Crystal record: MgAgCuIn (F-43m)

MgAgCuIn was derived from ScAgCuIn (F-43m) by replacing Sc by Mg.

Method
r2SCAN: meta-GGA DFT (our DFT code), gave the structure
PBEsol: plane-wave DFT (our DFT code), relaxed for itself

Computing times, on virtual CPUs of a shared AMD EPYC server
Method | k-points | One run
r2SCAN (our DFT code) | 9×9×9 | 24 s on 1 CPU
PBEsol (our DFT code) | 9×9×9 | 14 s on 1 CPU
OFR2 (VASP) | 9×9×9 | not given
SCAN (VASP) | 9×9×9 | not given
HSE06 (our DFT code) | 7×7×7 | 54 s on 2 CPUs
HISS+SOC (our DFT code) | 7×7×7 | 2.4 min on 8 CPUs
RPA@r2SCAN (VASP) | n/a | not given
One run is the wall time to compute the 4-atom cell from scratch, at fixed geometry with those k-points, plus any analysis of its bands, orbitals and charges, which differs between methods. The RPA's time for a cell covers about twenty starts of its program, on the primitive cell and several k-meshes, which count as one run.

The plasma energy is the unscreened one, from the bands' slopes on the Fermi surface, which was sampled on a fine grid of its own, and not on the k-mesh. It is not the plasmon's energy, which is shifted by transitions between bands. Among metals that have been measured, Drude fits to optical data mostly come within 10% of such values for simple and noble metals. They are up to about 40% lower for transition metals and their compounds, and lower still for strongly correlated ones. The product ρλ of resistivity and mean free path follows from the Fermi surface alone, which was sampled on a fine grid of its own, and not on the k-mesh. It assumes one mean free path λ for all electrons, and gives neither ρ nor λ by itself. The smaller it is, the less resistivity a thin film's or wire's surfaces add. As a guide to real films it is rough: among metals that have been measured, fits to resistivity against thickness match it for some, and are larger for most, at times tenfold.

Structure
{"space_group": "F-43m (No. 216)", "abc_angstrom": [6.512, 6.512, 6.512], "angles": [90, 90, 90], "sites": [["Mg", "4a", 0, 0, 0], ["Cu", "4c", 0.25, 0.25, 0.25], ["Ag", "4d", 0.25, 0.25, 0.75], ["In", "4b", 0, 0, 0.5]]}

Properties
Property | Method and value
Formation energy (eV/atom) | r2SCAN gives −0.094, PBEsol gives −0.106
Volume per atom (Å³) | r2SCAN gives 17.26, PBEsol gives 16.96
Drude plasma energy (mean over directions), in eV | r2SCAN gives 7.70, PBEsol gives 7.63
Resistivity times mean free path, ρλ (mean over directions), in 10⁻¹⁶ Ω m² | r2SCAN gives 11.7, PBEsol gives 11.4

It has no band gap in r2SCAN. It has none in HSE06 or HISS+SOC either.

Stability
At 0 K, PBEsol finds an imaginary vibration in a supercell of 256 atoms, which may only come from too few k-points, though LDA in the program VASP finds no imaginary vibration at the zone centre. The RPA's numerical error is about 5 meV per atom in a crystal with a clear gap and 15 in one without, or at times three times that, so it doesn't resolve smaller differences. In RPA@r2SCAN (VASP), at the r2SCAN geometry, this crystal's formation energy from the elements is −0.112 eV/atom.